Relaxed structures: FeCoB2

Superlattices of FeCoB2 and FeNiB2 were built with (001) interfaces. Each has n planes of Co and then n of Ni, and n was varied. Indices refer to the conventional cell of the ordered crystal (Pmn21). Each stands free: its atoms and lattice relaxed, so the two kinds of layer share one in-plane lattice. The two pure crystals are given unstrained, in the same structure.

Fe2CoNiB4 (Pm), 2 + 2 superlattice, spin-polarized, relaxed in PBE (VASP):
{"group": "Pm", "cell": {"a": 5.332, "b": 2.982, "c": 7.945, "beta": 90.04}, "sites": [["B", "1a", 0.2139, 0, 0.9361], ["B", "1a", 0.2211, 0, 0.4431], ["B", "1a", 0.7076, 0, 0.3092], ["B", "1a", 0.7236, 0, 0.8104], ["B", "1b", 0.2819, 0.5, 0.0572], ["B", "1b", 0.2863, 0.5, 0.5623], ["B", "1b", 0.7761, 0.5, 0.187], ["B", "1b", 0.7892, 0.5, 0.6915], ["Co", "1a", 0.0762, 0, 0.6866], ["Co", "1b", 0.9265, 0.5, 0.9399], ["Fe", "1a", 0.5662, 0, 0.0616], ["Fe", "1a", 0.5738, 0, 0.5627], ["Fe", "1b", 0.4257, 0.5, 0.3117], ["Fe", "1b", 0.4353, 0.5, 0.8126], ["Ni", "1a", 0.0704, 0, 0.1908], ["Ni", "1b", 0.9262, 0.5, 0.4374]]}
